Ag2CuVTe4 (P-42m)

The starting structure is a calculated one, made by putting other elements into a structure from the Materials Project or the Crystallography Open Database and relaxing it with the learned potential PET-OMat.

Structure relaxed by r2SCAN in our DFT code. Also run on that structure: the hybrid HSE06 (VASP).

Computing times, on virtual CPUs of a shared AMD EPYC server
Method | k-points | One run
r2SCAN (our DFT code) | 4×4×4 | 42 s on 1 CPU
TASK (VASP) | 4×4×4 | not given
B1WC (VASP) | 2×2×2 | not given
HSE06 (VASP) | 2×2×2 | not given
One run is the wall time to compute the 8-atom cell from scratch, at fixed geometry with those k-points, plus any analysis of its bands, orbitals and charges, which differs between methods.

Spin-orbit coupling is left out of the properties listed below, though the crystal holds Te. For the thermal conductivity, force constants were fitted to randomly displaced supercells, with k-meshes of their own, for the phonons' Boltzmann equation with three-phonon, four-phonon and isotope scattering. The crystal is perfect, ordered and at its 0 K volume, and conduction and scattering by electrons are left out. With r2SCAN or PBEsol, half of about 90 measured crystals came within a fifth and nine in ten within a factor of 2, not counting the softest and most anharmonic, for which no value is given. A random alloy can conduct several times less than an ordered one, and tens of times less if its masses differ widely. A learned potential lacks long-range dipole forces, and is typically 10 to 25% from DFT.

Tetragonal, P-42m (No. 111), with a = 6.364 Å, c = 5.976 Å
V 1c (0, 0, 1/2)
Cu 1a (0, 0, 0)
Ag 2f (0, 1/2, 1/2)
Te 4n (0.232, 0.232, 0.759)

Property | Method and value
Band gap (eV) | r2SCAN gives 0.61, HSE06 gives 1.20
Formation energy (eV/atom) | r2SCAN gives −0.244
Volume per atom (Å³) | r2SCAN gives 30.26
Mean lattice thermal conductivity at 300 K (W/(m K)) | r2SCAN gives 2.73

In r2SCAN the gap is indirect; the conduction edge is mainly V d. The machine-learned potential PET-OMAD-S disagrees on the mean lattice thermal conductivity at 300 K, giving 0.98 W/(m K). mBJ in the program VASP has no result, as it failed a test of convergence.

At 0 K, r2SCAN finds no imaginary vibration at the zone centre.